Relaxed structures: Ba2SrSi6

Biaxial strain was applied to Ba2SrSi6 in the (10-10) plane. Positive strain is tensile. The atoms and the rest of the lattice relaxed, so that the only stress is the imposed one.

Ba2SrSi6 (P-3m1), relaxed in PBEsol (GPAW):
{"group": "P-3m1", "cell": {"a": 4.021, "c": 15.44}, "sites": [["Ba", "2c", 0, 0, 0.1707], ["Si", "2d", "1/3", "2/3", 0.3185], ["Si", "2d", "1/3", "2/3", 0.6377], ["Si", "2d", "1/3", "2/3", 0.9786], ["Sr", "1b", 0, 0, 0.5]]}

Ba2SrSi6 (P-3m1), -1.5% biaxial strain in the (10-10) plane, relaxed in PBEsol (GPAW):
{"group": "C2/m", "cell": {"a": 7.038, "b": 3.961, "c": 15.205, "beta": 90.61}, "sites": [["Ba", "4i", 0.0001, 0, 0.171], ["Si", "4i", 0.1658, 0.5, 0.0206], ["Si", "4i", 0.1658, 0.5, 0.6803], ["Si", "4i", 0.1659, 0.5, 0.3618], ["Sr", "2c", 0, 0, 0.5]]}

Ba2SrSi6 (P-3m1), -0.75% biaxial strain in the (10-10) plane, relaxed in PBEsol (GPAW):
{"group": "C2/m", "cell": {"a": 7.0, "b": 3.991, "c": 15.321, "beta": 90.31}, "sites": [["Ba", "4i", 0, 0, 0.1709], ["Si", "4i", 0.1663, 0.5, 0.0211], ["Si", "4i", 0.1663, 0.5, 0.681], ["Si", "4i", 0.1663, 0.5, 0.3622], ["Sr", "2c", 0, 0, 0.5]]}

Ba2SrSi6 (P-3m1), +0.75% biaxial strain in the (10-10) plane, relaxed in PBEsol (GPAW):
{"group": "C2/m", "cell": {"a": 6.929, "b": 4.052, "c": 15.552, "beta": 90.33}, "sites": [["Ba", "4i", 0.0001, 0, 0.1706], ["Si", "4i", 0.167, 0.5, 0.6375], ["Si", "4i", 0.167, 0.5, 0.3181], ["Si", "4i", 0.1671, 0.5, 0.9783], ["Sr", "2c", 0, 0, 0.5]]}

Ba2SrSi6 (P-3m1), +1.5% biaxial strain in the (10-10) plane, relaxed in PBEsol (GPAW):
{"group": "C2/m", "cell": {"a": 6.896, "b": 4.082, "c": 15.668, "beta": 90.65}, "sites": [["Ba", "4i", 0.0001, 0, 0.1703], ["Si", "4i", 0.1673, 0.5, 0.3175], ["Si", "4i", 0.1673, 0.5, 0.6373], ["Si", "4i", 0.1674, 0.5, 0.9782], ["Sr", "2c", 0, 0, 0.5]]}

Ba2SrSi6 (P-3m1), +1.5% biaxial strain in the (10-10) plane, other dimensions held, relaxed in PBEsol (GPAW):
{"group": "C2/m", "cell": {"a": 6.965, "b": 4.082, "c": 15.668, "beta": 90.0}, "sites": [["Ba", "4i", 0.0001, 0, 0.8294], ["Si", "4i", 0.1669, 0.5, 0.3176], ["Si", "4i", 0.1673, 0.5, 0.978], ["Si", "4i", 0.1675, 0.5, 0.6374], ["Sr", "2c", 0, 0, 0.5]]}
